Tetragonal Ta3Cu5 from first principles

This crystal was derived from Ti3Cu5 (P4/mmm) by replacing Ti by Ta.

r2SCAN: meta-GGA DFT (VASP), gave the structure
GAM: plane-wave DFT (VASP), at the r2SCAN geometry

Computing times, on virtual CPUs of a shared Intel Xeon server
Method | k-points | One run
r2SCAN (VASP) | 13×13×4 | not given
r2SCAN (GPAW) | 13×13×4 | 2.2 min on 8 CPUs
GAM (VASP) | 13×13×4 | not given
One run is the wall time to compute the 8-atom cell from scratch, at fixed geometry with those k-points, plus any analysis of its bands, orbitals and charges, which differs between methods.

The cell's proportions changed by 51% as it relaxed. GAM is a nonseparable gradient functional of the Minnesota family, made for molecules, including those with transition metals. The density of states is a broadened average over interpolated bands, and can be 20% or more from the value at the Fermi level itself.

The crystal is tetragonal (P4/mmm). Its primitive cell in POSCAR format:
Ta3Cu5
1.0
2.764 0 0
0 2.764 0
0 0 14.6704
Ta Cu
3 5
Direct
0 0 0
0.5 0.5 0.3688
0.5 0.5 0.6312
0 0 0.5
0 0 0.2371
0 0 0.7629
0.5 0.5 0.1314
0.5 0.5 0.8686

Property | Method and value
Formation energy (eV/atom) | r2SCAN gives 0.122
Volume per atom (Å³) | r2SCAN gives 14.01
Density of states at E_F (states/eV per atom) | r2SCAN gives 0.77, GAM gives 0.84

It has no band gap in r2SCAN, and the states at the Fermi level are mainly Ta d and Cu d. The machine-learned potential SevenNet-l3i5 has no result, as it relaxes the crystal to another structure.

In r2SCAN it is unstable against its elements.